Relaxed structures: Pb5SnS4Se2

Biaxial strain was applied to Pb5SnS4Se2 in the (001) plane. Positive strain is tensile. Indices refer to the conventional cell of the ordered crystal (P1). The atoms and the rest of the lattice relaxed, so that the only stress is the imposed one.

Pb5SnS4Se2 (P1), -0.5% biaxial strain in the (001) plane, relaxed in PBEsol (doubtful: the k-mesh, or the interpolation on it, may be too coarse):
12
Lattice="-4.1799 -0.0001 0.0019 0.0006 -8.3616 0.0021 2.0836 2.0906 8.9174" pbc="T T T"
Pb 0.004 -0.045 0.024
Sn 0.008 -4.106 0.065
S -0.001 -4.178 2.898
Pb -2.085 -6.266 3.01
Pb -2.083 -2.072 2.957
S -0.002 0.003 2.962
Pb -0.007 -4.24 5.892
S -2.1 -6.283 5.968
Se -2.101 -2.103 5.973
Pb -0.007 0.053 5.959
Se -0.01 -4.143 8.91
S -0.012 -0.065 8.906

Pb5SnS4Se2 (P1), +0.5% biaxial strain in the (001) plane, relaxed in PBEsol (doubtful: the k-mesh, or the interpolation on it, may be too coarse):
12
Lattice="-4.2219 -0.0001 -0.0015 0.0006 -8.4456 -0.0015 2.1116 2.1154 8.907" pbc="T T T"
Pb -4.208 -0.035 0.023
Sn -4.192 -4.14 0.066
S -0.011 -4.226 2.893
Pb -2.085 -2.081 2.95
Pb -2.086 -6.319 3.005
S -0.012 -0.004 2.956
S -2.124 -6.348 5.949
Pb 0.01 -4.271 5.889
Se -2.123 -2.124 5.953
Pb 0.007 0.06 5.955
Se -0.025 -4.195 8.895
S -0.031 -0.074 8.889

Pb5SnS4Se2 (P1), +1% biaxial strain in the (001) plane, relaxed in PBEsol (doubtful: the k-mesh, or the interpolation on it, may be too coarse):
12
Lattice="-4.2429 -0.0001 -0.0029 0.0006 -8.4876 -0.0036 2.125 2.1282 8.9002" pbc="T T T"
Pb -4.222 -0.029 0.02
Sn -4.195 -4.156 0.064
S -0.018 -4.252 2.893
Pb -2.081 -2.084 2.944
Pb -2.081 -6.343 2.999
S -0.021 -0.008 2.955
S -2.139 -6.381 5.941
Pb 0.019 -4.286 5.881
Se -2.137 -2.136 5.946
Pb 0.015 0.065 5.948
Se -0.038 -4.222 8.887
S -0.048 -0.08 8.882

Pb5SnS4Se2 (P1), +1% biaxial strain in the (001) plane, other dimensions held, relaxed in PBEsol (doubtful: the k-mesh, or the interpolation on it, may be too coarse):
12
Lattice="-4.2429 -0.0001 0.0009 0.0006 -8.4876 0.0022 2.1172 2.1221 8.914" pbc="T T T"
Pb -4.224 -0.029 0.025
Sn -4.199 -4.156 0.072
S -0.02 -4.254 2.9
Pb -2.087 -6.345 3.011
Pb -2.086 -2.086 2.954
S -0.022 -0.01 2.96
Pb 0.013 -4.29 5.897
S -2.143 -6.386 5.958
Se -2.142 -2.14 5.96
Pb 0.009 0.061 5.96
Se -0.043 -4.228 8.907
S -0.052 -0.086 8.899
